Relaxed structures: Sn5Ge3O8

Biaxial strain was applied to Sn5Ge3O8 in the (001) plane. Positive strain is tensile. The atoms and the rest of the lattice relaxed, so that the only stress is the imposed one.

Sn5Ge3O8 (P4mm), relaxed in rev-vdW-DF2 (VASP):
{"group": "P4mm", "cell": {"a": 3.756, "c": 18.728}, "sites": [["Ge", "1b", 0.5, 0.5, 0.1861], ["Ge", "1b", 0.5, 0.5, 0.4317], ["Ge", "1b", 0.5, 0.5, 0.6771], ["O", "2c", 0, 0.5, 0.134], ["O", "2c", 0, 0.5, 0.3794], ["O", "2c", 0, 0.5, 0.6249], ["O", "2c", 0, 0.5, 0.8711], ["Sn", "1a", 0, 0, 0.0699], ["Sn", "1a", 0, 0, 0.3151], ["Sn", "1a", 0, 0, 0.5606], ["Sn", "1a", 0, 0, 0.8068], ["Sn", "1b", 0.5, 0.5, 0.9341]]}

Sn5Ge3O8 (P4mm), -2.4% biaxial strain in the (001) plane, relaxed in rev-vdW-DF2 (VASP):
{"group": "P4mm", "cell": {"a": 3.666, "c": 19.061}, "sites": [["Ge", "1b", 0.5, 0.5, 0.1875], ["Ge", "1b", 0.5, 0.5, 0.4324], ["Ge", "1b", 0.5, 0.5, 0.6773], ["O", "2c", 0, 0.5, 0.135], ["O", "2c", 0, 0.5, 0.3798], ["O", "2c", 0, 0.5, 0.6247], ["O", "2c", 0, 0.5, 0.8701], ["Sn", "1a", 0, 0, 0.0702], ["Sn", "1a", 0, 0, 0.3149], ["Sn", "1a", 0, 0, 0.5597], ["Sn", "1a", 0, 0, 0.8053], ["Sn", "1b", 0.5, 0.5, 0.9333]]}

Sn5Ge3O8 (P4mm), -1.2% biaxial strain in the (001) plane, relaxed in rev-vdW-DF2 (VASP):
{"group": "P4mm", "cell": {"a": 3.711, "c": 18.887}, "sites": [["Ge", "1b", 0.5, 0.5, 0.1868], ["Ge", "1b", 0.5, 0.5, 0.432], ["Ge", "1b", 0.5, 0.5, 0.6772], ["O", "2c", 0, 0.5, 0.1344], ["O", "2c", 0, 0.5, 0.3795], ["O", "2c", 0, 0.5, 0.6248], ["O", "2c", 0, 0.5, 0.8708], ["Sn", "1a", 0, 0, 0.0699], ["Sn", "1a", 0, 0, 0.3149], ["Sn", "1a", 0, 0, 0.5601], ["Sn", "1a", 0, 0, 0.8062], ["Sn", "1b", 0.5, 0.5, 0.9339]]}

Sn5Ge3O8 (P4mm), +1.2% biaxial strain in the (001) plane, relaxed in rev-vdW-DF2 (VASP):
{"group": "P4mm", "cell": {"a": 3.801, "c": 18.573}, "sites": [["Ge", "1b", 0.5, 0.5, 0.1855], ["Ge", "1b", 0.5, 0.5, 0.4313], ["Ge", "1b", 0.5, 0.5, 0.6769], ["O", "2c", 0, 0.5, 0.1336], ["O", "2c", 0, 0.5, 0.3793], ["O", "2c", 0, 0.5, 0.6249], ["O", "2c", 0, 0.5, 0.8713], ["Sn", "1a", 0, 0, 0.07], ["Sn", "1a", 0, 0, 0.3154], ["Sn", "1a", 0, 0, 0.561], ["Sn", "1a", 0, 0, 0.8073], ["Sn", "1b", 0.5, 0.5, 0.9342]]}

Sn5Ge3O8 (P4mm), +2.4% biaxial strain in the (001) plane, relaxed in rev-vdW-DF2 (VASP):
{"group": "P4mm", "cell": {"a": 3.846, "c": 18.416}, "sites": [["Ge", "1b", 0.5, 0.5, 0.1848], ["Ge", "1b", 0.5, 0.5, 0.431], ["Ge", "1b", 0.5, 0.5, 0.6767], ["O", "2c", 0, 0.5, 0.1333], ["O", "2c", 0, 0.5, 0.3793], ["O", "2c", 0, 0.5, 0.625], ["O", "2c", 0, 0.5, 0.8715], ["Sn", "1a", 0, 0, 0.0701], ["Sn", "1a", 0, 0, 0.3158], ["Sn", "1a", 0, 0, 0.5616], ["Sn", "1a", 0, 0, 0.8078], ["Sn", "1b", 0.5, 0.5, 0.9341]]}

Sn5Ge3O8 (P4mm), +2.4% biaxial strain in the (001) plane, other dimensions held, relaxed in rev-vdW-DF2 (VASP):
{"group": "P4mm", "cell": {"a": 3.846, "c": 18.728}, "sites": [["Ge", "1b", 0.5, 0.5, 0.1841], ["Ge", "1b", 0.5, 0.5, 0.4302], ["Ge", "1b", 0.5, 0.5, 0.676], ["O", "2c", 0, 0.5, 0.1332], ["O", "2c", 0, 0.5, 0.3791], ["O", "2c", 0, 0.5, 0.6249], ["O", "2c", 0, 0.5, 0.8715], ["Sn", "1a", 0, 0, 0.071], ["Sn", "1a", 0, 0, 0.3165], ["Sn", "1a", 0, 0, 0.5624], ["Sn", "1a", 0, 0, 0.8089], ["Sn", "1b", 0.5, 0.5, 0.9334]]}
